Computed properties of LiTa3O8 (Pmmn)

LiTa3O8 was built from NaTa3O8 (Pmmn; itself made from NaNb3O8 by substitution) by replacing Na by Li.

Method
VASP relaxed the cell in PBEsol, with PBE PAW potentials (Li_sv, O, Ta_pv), a 520 eV cutoff, Gaussian smearing of 0.02 eV. That geometry also served for the hybrid HSEsol (VASP). A copy was also relaxed with the machine-learned potential SevenNet-l3i5.

Computing times, on virtual CPUs of a shared server
Method | k-points | One run
PBEsol (VASP) | 5×2×2 | 3.8 min on 2 CPUs
HSEsol (VASP) | 3×1×1 | 4.3 min on 2 CPUs
SevenNet-l3i5 | n/a | 1.3 s on 1 CPU
One run is the wall time to compute the 24-atom cell from scratch, at fixed geometry with those k-points, plus any analysis of its bands, orbitals and charges, which differs between methods.

A machine-learned potential finds that this structure, once disturbed, distorts and gains at least 28 meV per atom.

Structure
Orthorhombic, Pmmn (No. 59, origin choice 1), with a = 3.776 Å, b = 8.666 Å, c = 9.781 Å
O 4e (0, 0.161, 0.892), 4e (0, 0.160, 0.597), 4e (0, 0.160, 0.295), 2b (1/2, 0, 0.418), 2b (1/2, 0, 0.139)
Li 2b (0, 1/2, 0.058)
Ta 2a (0, 0, 0.475), 4e (0, 0.302, 0.761)

Li has 5 O at 1.93 to 2.40 Å.

Properties
Property | Method and value
Band gap (eV) | PBEsol gives 3.02, HSEsol gives 4.48
Formation energy (eV/atom) | PBEsol gives −2.786, SevenNet-l3i5 gives −2.732
Volume per atom (Å³) | PBEsol gives 13.34, SevenNet-l3i5 gives 13.84
Harmonic-mean electron mass (m_e) | PBEsol gives 1.017
Harmonic-mean hole mass (m_e) | PBEsol gives 2.25

In PBEsol the gap is nearly direct; the valence edge is mainly O p; the conduction edge is mainly Ta d.

Stability
At 0 K, SevenNet-l3i5 finds it unstable, with imaginary vibration at the zone centre (down to 212i cm⁻¹).